Orthorhombic Hf2NbAl from first principles

The starting structure is a calculated one, made by putting other elements into a structure from the Materials Project or the Crystallography Open Database and relaxing it with the learned potential PET-OMat.

Structure relaxed by r2SCAN in our DFT code. Also run on that structure: the hybrid HSE06 (our DFT code). Relaxed separately: PBEsol (our DFT code) and the machine-learned potential PET-OMAD-S.

Computing times, on virtual CPUs of a shared AMD EPYC server
Method | k-points | One run
r2SCAN (our DFT code) | 7×7×8 | 1.8 min on 1 CPU
r2SCAN (VASP) | 7×7×8 | not given
PBEsol (our DFT code) | 7×7×8 | 63 s on 1 CPU
r2SCAN+SOC (our DFT code) | 7×7×8 | 2.4 min on 2 CPUs
TM (VASP) | 7×7×8 | not given
HSE06 (our DFT code) | 7×7×8 | 69 s on 12 CPUs
HSEsol (our DFT code) | 7×7×8 | 56 s on 12 CPUs
PET-OMAD-S | n/a | under 1 s on 1 CPU
PBEsol+DMFT (w2dynamics) | 8×6×6 | not given
One run is the wall time to compute the 8-atom cell from scratch, at fixed geometry with those k-points, plus any analysis of its bands, orbitals and charges, which differs between methods. DMFT's k-points and times are for primitive cells, which can have fewer atoms, and one run covers its bands and all the iterations of its loop.

HSE06 tends to make a metal's bands too wide and its moments too large, so a GGA is often nearer to measurement. The density of states is a broadened average over interpolated bands, and can be 20% or more from the value at the Fermi level itself.

Property | Method and value
Formation energy (eV/atom) | r2SCAN gives −0.247, PBEsol gives −0.222, PET-OMAD-S gives −0.225
Volume per atom (Å³) | r2SCAN gives 19.29, PBEsol gives 18.79, PET-OMAD-S gives 18.93
Bulk modulus (GPa) | PBEsol gives 129, PET-OMAD-S gives 116
Density of states at E_F (states/eV per atom) | r2SCAN gives 0.75, HSE06 gives 0.58, PBEsol gives 0.79
Shear modulus (GPa) | PBEsol gives 51, PET-OMAD-S gives 50
Debye temperature from elasticity (K) | PBEsol gives 277, PET-OMAD-S gives 272
Highest phonon at Γ (cm⁻¹) | PBEsol gives 304, PET-OMAD-S gives 292

It has no band gap in r2SCAN, and the states at the Fermi level are mainly Hf d and Nb d. It has none in HSE06 or HSEsol either. Dynamical mean-field theory (PBEsol+DMFT in w2dynamics; U = 3 eV and J = 0.48 eV on Nb d) describes the paramagnet at 600 K. Such results depend on U and J. The paramagnet is a Fermi liquid. It has a mass enhancement of 1.1 and no large unscreened d moment.

At 0 K, PBEsol finds no imaginary vibration at the zone centre.

The crystal is orthorhombic, Cmcm (No. 63), with a = 6.356 Å, b = 9.934 Å, c = 4.889 Å. Its sites are Al 4c (0, 0.162, 1/4); Nb 4c (0, 0.641, 1/4); Hf 8g (0.260, 0.399, 1/4).